Relaxed structures: Al2SnSi3O11

In Al2SnSi3O11, every Al atom was replaced by Sc, Ga or In. Each began in the structure of Al2SnSi3O11, and the atoms and the lattice relaxed within its symmetry.

Al2SnSi3O11 (P1), relaxed in r2SCAN+rVV10:
17
Lattice="5.2321 -0.0056 -0.0196 2.5007 4.6265 0.0127 1.6619 -0.1123 9.2463" pbc="T T T"
Al 1.382 0.878 0.027
Al 6.235 3.769 0.032
O 2.527 4.506 0.107
O 2.731 0.368 1.161
O 5.962 2.333 1.163
Si 2.953 0.555 2.776
Si 5.67 2.185 2.752
O 4.267 1.451 3.088
O 1.657 1.314 3.386
O 5.619 3.679 3.389
O 3.253 0.579 5.732
O 7.952 3.794 5.73
O 5.687 2.579 6.263
Sn 3.785 2.323 6.373
Si 6.507 3.963 6.455
O 6.686 4.332 8.052
O 3.123 2.2 8.197

Sc2SnSi3O11 (P1), relaxed in rVV10:
17
Lattice="5.3311 -0.1429 -0.0526 2.4262 4.7772 -0.0663 1.639 -0.2908 9.6783" pbc="T T T"
Sc 1.43 0.874 0.015
Sc 6.205 3.738 -0.045
O 2.735 4.145 0.087
O 2.962 0.403 1.338
O 5.909 2.151 1.273
Si 5.791 2.119 2.91
Si 3.079 0.5 2.984
O 4.421 1.359 3.4
O 5.671 3.695 3.43
O 1.761 1.376 3.515
O 7.826 3.609 5.787
O 3.275 0.44 5.856
Sn 3.55 2.257 6.558
O 5.476 2.644 6.569
Si 6.431 3.981 6.589
O 4.345 -0.293 8.203
O 2.664 2.04 8.325

Sc2SnSi3O11 (P1), relaxed in r2SCAN+rVV10:
17
Lattice="5.275 -0.1394 -0.0571 2.4027 4.7349 -0.073 1.6117 -0.298 9.538" pbc="T T T"
Sc 6.14 3.706 -0.056
Sc 1.414 0.868 0.009
O 2.715 4.098 0.061
O 2.931 0.398 1.323
O 5.847 2.132 1.25
Si 5.733 2.101 2.87
Si 3.048 0.494 2.953
O 4.377 1.348 3.353
O 5.615 3.662 3.377
O 1.744 1.364 3.47
O 7.731 3.545 5.689
O 3.247 0.437 5.76
Sn 3.501 2.222 6.456
O 5.386 2.637 6.473
Si 6.357 3.939 6.474
O 4.298 -0.286 8.073
O 2.621 2.013 8.189

Sc2SnSi3O11 (P1), relaxed in HSE06+D3(BJ):
17
Lattice="5.2591 -0.142 -0.0588 2.3927 4.7157 -0.0645 1.605 -0.2789 9.5772" pbc="T T T"
Sc 6.121 3.692 -0.052
Sc 1.406 0.864 0.012
O 2.702 4.084 0.072
O 5.83 2.124 1.247
O 2.92 0.393 1.313
Si 3.038 0.488 2.938
Si 5.715 2.089 2.862
O 4.365 1.333 3.339
O 5.595 3.643 3.375
O 1.739 1.353 3.458
O 7.701 3.537 5.749
O 3.247 0.458 5.804
Sn 3.485 2.228 6.515
O 5.355 2.652 6.537
Si 6.334 3.94 6.529
O 4.284 -0.264 8.116
O 2.613 2.025 8.24

Ga2SnSi3O11 (P1), relaxed in rVV10:
17
Lattice="5.3005 -0.0499 -0.0722 2.4942 4.7206 0.0052 1.5908 -0.0941 9.3903" pbc="T T T"
Ga 6.302 3.848 -0.002
Ga 1.336 0.889 0.051
O 2.746 4.225 0.376
O 5.804 2.336 1.127
O 2.89 0.545 1.155
Si 2.999 0.637 2.809
Si 5.689 2.262 2.762
O 4.315 1.514 3.254
O 5.648 3.801 3.345
O 1.672 1.43 3.375
O 3.204 0.524 5.739
O 7.927 3.779 5.705
O 5.63 2.611 6.338
Sn 3.695 2.307 6.408
Si 6.487 4.004 6.473
O 6.719 4.489 8.05
O 2.924 2.229 8.237

Ga2SnSi3O11 (P1), relaxed in r2SCAN+rVV10:
17
Lattice="5.2474 -0.0364 -0.0606 2.4808 4.6699 0.0001 1.5932 -0.109 9.242" pbc="T T T"
Ga 1.344 0.884 0.04
Ga 6.244 3.807 0
O 2.705 4.228 0.326
O 2.852 0.519 1.145
O 5.784 2.318 1.117
Si 5.646 2.235 2.732
Si 2.976 0.622 2.779
O 4.278 1.5 3.201
O 1.661 1.4 3.338
O 5.609 3.756 3.309
O 7.864 3.73 5.617
O 3.188 0.524 5.658
O 5.578 2.59 6.242
Sn 3.678 2.279 6.3
Si 6.44 3.958 6.37
O 6.673 4.427 7.933
O 2.937 2.197 8.103

Ga2SnSi3O11 (P1), relaxed in HSE06+D3(BJ):
17
Lattice="5.2395 -0.0382 -0.0713 2.4753 4.658 0.0062 1.573 -0.0877 9.3293" pbc="T T T"
Ga 1.333 0.885 0.048
Ga 6.223 3.798 -0.005
O 2.692 4.215 0.293
O 2.835 0.5 1.145
O 5.784 2.311 1.118
Si 5.639 2.22 2.73
Si 2.97 0.608 2.775
O 4.279 1.471 3.176
O 1.664 1.39 3.339
O 5.592 3.735 3.316
O 3.203 0.563 5.721
O 7.837 3.73 5.71
O 5.539 2.63 6.345
Sn 3.655 2.297 6.416
Si 6.419 3.981 6.455
O 6.651 4.458 8.012
O 2.89 2.209 8.196

In2SnSi3O11 (P1), relaxed in r2SCAN+D3(BJ):
17
Lattice="5.322 -0.1563 -0.3126 2.4073 4.7411 -0.3995 1.167 -0.717 9.2435" pbc="T T T"
In 6.009 3.577 -0.484
O 5.759 1.94 0.869
O 2.678 0.148 1.225
Si 5.676 1.928 2.513
Si 2.949 0.331 2.859
O 5.581 3.509 2.933
O 4.332 1.164 2.962
O 1.656 1.225 3.329
O 7.619 3.321 5.189
O 3.31 0.444 5.42
O 5.11 2.649 5.717
Si 6.2 3.826 5.755
Sn 3.367 2.138 6.431
O 7.159 1.32 7.342
O 4.042 -0.457 7.753
O 3.829 2.986 8.374
In 2.386 0.021 8.997

In2SnSi3O11 (P1), relaxed in rVV10:
17
Lattice="5.3619 -0.1596 -0.3118 2.4241 4.7964 -0.3975 1.1882 -0.713 9.4222" pbc="T T T"
In 6.056 3.62 -0.473
O 5.77 1.959 0.902
O 2.72 0.183 1.245
Si 5.711 1.961 2.566
Si 2.972 0.348 2.899
O 5.62 3.562 2.987
O 4.364 1.19 3.053
O 1.669 1.252 3.386
O 7.706 3.39 5.306
O 3.32 0.439 5.541
O 5.19 2.651 5.815
Si 6.26 3.872 5.885
Sn 3.413 2.166 6.556
O 7.197 1.348 7.499
O 4.081 -0.458 7.902
O 3.894 3 8.569
In 2.401 0.034 9.175

In2SnSi3O11 (P1), relaxed in r2SCAN+rVV10:
17
Lattice="5.3193 -0.1573 -0.3161 2.4054 4.7434 -0.4024 1.1583 -0.722 9.2079" pbc="T T T"
In 6.003 3.579 -0.488
O 5.749 1.938 0.858
O 2.672 0.146 1.223
Si 5.668 1.928 2.503
Si 2.943 0.33 2.859
O 5.577 3.507 2.923
O 4.325 1.166 2.955
O 1.649 1.225 3.325
O 7.616 3.322 5.152
O 3.301 0.438 5.384
O 5.106 2.642 5.684
Si 6.193 3.823 5.717
Sn 3.362 2.133 6.398
O 7.145 1.316 7.3
O 4.037 -0.456 7.717
O 3.82 2.979 8.339
In 2.375 0.017 8.958

In2SnSi3O11 (P1), relaxed in HSE06+D3(BJ):
17
Lattice="5.3102 -0.1597 -0.3073 2.3985 4.7262 -0.3923 1.1716 -0.709 9.1971" pbc="T T T"
In 5.996 3.563 -0.476
O 5.758 1.931 0.867
O 2.662 0.13 1.221
Si 5.662 1.915 2.506
Si 2.936 0.321 2.85
O 4.316 1.154 2.94
O 5.564 3.489 2.931
O 1.645 1.212 3.32
O 7.608 3.319 5.167
O 3.311 0.452 5.393
O 5.105 2.648 5.708
Si 6.192 3.822 5.732
Sn 3.361 2.142 6.396
O 7.16 1.32 7.313
O 4.044 -0.448 7.719
O 3.815 2.995 8.33
In 2.39 0.026 8.951

Sc2SnSi3O11 (P1), held on the lattice of Al2SnSi3O11, relaxed in r2SCAN+D3(BJ):
17
Lattice="5.2309 -0.006 -0.0225 2.4997 4.6252 0.0128 1.6566 -0.1098 9.282" pbc="T T T"
Sc 1.411 0.855 0.029
Sc 6.282 3.776 0.04
O 2.906 3.915 0.219
O 2.978 0.582 1.317
O 5.739 2.224 1.271
Si 3.013 0.638 2.947
Si 5.65 2.209 2.882
O 4.254 1.583 3.417
O 5.705 3.725 3.435
O 1.64 1.32 3.467
O 7.847 3.724 5.508
O 3.147 0.545 5.615
Sn 3.69 2.291 6.239
O 5.578 2.639 6.381
Si 6.481 3.985 6.351
O 4.354 -0.02 7.817
O 2.77 2.194 7.965

Sc2SnSi3O11 (P1), held on the lattice of Al2SnSi3O11, relaxed in rVV10:
17
Lattice="5.2839 -0.0123 -0.0252 2.5195 4.6763 0.0182 1.6692 -0.0999 9.3687" pbc="T T T"
Sc 1.427 0.863 0.029
Sc 6.344 3.809 0.045
O 2.928 3.967 0.244
O 3.01 0.584 1.324
O 5.794 2.241 1.281
Si 5.704 2.228 2.909
Si 3.039 0.641 2.971
O 1.654 1.333 3.503
O 4.292 1.598 3.455
O 5.755 3.761 3.473
O 7.916 3.798 5.548
O 3.155 0.552 5.671
Sn 3.72 2.336 6.28
O 5.648 2.657 6.435
Si 6.535 4.039 6.416
O 4.39 -0.025 7.897
O 2.801 2.229 8.044

Sc2SnSi3O11 (P1), held on the lattice of Al2SnSi3O11, relaxed in r2SCAN+rVV10:
17
Lattice="5.2322 -0.0056 -0.0203 2.5007 4.6265 0.0124 1.6607 -0.1123 9.2452" pbc="T T T"
Sc 1.415 0.856 0.026
Sc 6.289 3.778 0.043
O 2.913 3.915 0.228
O 2.983 0.59 1.315
O 5.734 2.223 1.267
Si 3.011 0.643 2.946
Si 5.648 2.212 2.879
O 4.247 1.597 3.424
O 5.712 3.729 3.427
O 1.633 1.317 3.463
O 7.851 3.724 5.471
O 3.139 0.536 5.594
Sn 3.697 2.287 6.193
O 5.587 2.627 6.348
Si 6.486 3.978 6.321
O 4.362 -0.027 7.785
O 2.784 2.196 7.926

Sc2SnSi3O11 (P1), held on the lattice of Al2SnSi3O11, relaxed in HSE06+D3(BJ):
17
Lattice="5.2153 -0.0072 -0.0217 2.4912 4.611 0.0245 1.6533 -0.0872 9.3058" pbc="T T T"
Sc 1.397 0.852 0.034
Sc 6.258 3.767 0.047
O 2.889 3.904 0.215
O 2.961 0.569 1.312
O 5.73 2.22 1.275
Si 3.005 0.631 2.94
Si 5.636 2.199 2.883
O 4.237 1.58 3.398
O 5.701 3.709 3.445
O 1.631 1.3 3.463
O 3.16 0.575 5.633
O 7.832 3.729 5.561
Sn 3.679 2.302 6.294
O 5.555 2.662 6.426
Si 6.466 3.998 6.391
O 4.338 0.013 7.844
O 2.749 2.21 8.003
